Relaxed structures: WMoS4

In WMoS4, one Mo atom in 4 was replaced by Fe, In or Re. All runs used one cell of 24 atoms, in which the atoms and the lattice relaxed.

In substituting for Mo in WMoS4 (P-6m2), 1 in 4, relaxed in PBE+D3(BJ) (VASP):
{"group": "P-6m2", "cell": {"a": 6.444, "c": 11.964}, "sites": [["In", "1b", 0, 0, 0.5], ["Mo", "3k", 0.0054, 0.5027, 0.5], ["S", "2g", 0, 0, 0.1297], ["S", "2i", "2/3", "1/3", 0.373], ["S", "6n", 0, 0.5, 0.1295], ["S", "6n", 0.1768, 0.3536, 0.3662], ["W", "1e", "2/3", "1/3", 0], ["W", "3j", 0.1667, 0.3333, 0]]}

Re substituting for Mo in WMoS4 (P-6m2), 1 in 4, spin-polarized, relaxed in PBE+D3(BJ) (VASP):
{"group": "P-6m2", "cell": {"a": 6.298, "c": 12.056}, "sites": [["Mo", "3k", 0.5025, 0.0051, 0.5], ["Re", "1b", 0, 0, 0.5], ["S", "2g", 0, 0, 0.1308], ["S", "2i", "2/3", "1/3", 0.3687], ["S", "6n", 0.0001, 0.5001, 0.1309], ["S", "6n", 0.166, 0.332, 0.3708], ["W", "1e", "2/3", "1/3", 0], ["W", "3j", 0.1666, 0.3332, 0]]}
